Relaxed structures: FeB

Biaxial strain was applied to FeB in the (001) plane. Positive strain is tensile. The atoms and the rest of the lattice relaxed, so that the only stress is the imposed one.

FeB (Pnma), -0.75% biaxial strain in the (001) plane, spin-polarized, relaxed in PBE (GPAW):
{"group": "Pnma", "cell": {"a": 5.403, "b": 2.925, "c": 4.029}, "sites": [["B", "4c", 0.0345, 0.25, 0.8816], ["Fe", "4c", 0.1775, 0.25, 0.3795]]}

FeB (Pnma), -1.5% biaxial strain in the (001) plane, spin-polarized, relaxed in PBE (GPAW):
{"group": "Pnma", "cell": {"a": 5.362, "b": 2.903, "c": 4.055}, "sites": [["B", "4c", 0.0346, 0.25, 0.8816], ["Fe", "4c", 0.1772, 0.25, 0.3786]]}

FeB (Pnma), -2.25% biaxial strain in the (001) plane, spin-polarized, relaxed in PBE (GPAW):
{"group": "Pnma", "cell": {"a": 5.321, "b": 2.881, "c": 4.083}, "sites": [["B", "4c", 0.0346, 0.25, 0.8817], ["Fe", "4c", 0.1768, 0.25, 0.3776]]}

FeB (Pnma), -2.25% biaxial strain in the (001) plane, other dimensions held, spin-polarized, relaxed in PBE (GPAW):
{"group": "Pnma", "cell": {"a": 5.321, "b": 2.881, "c": 4.005}, "sites": [["B", "4c", 0.0348, 0.25, 0.8806], ["Fe", "4c", 0.1771, 0.25, 0.379]]}
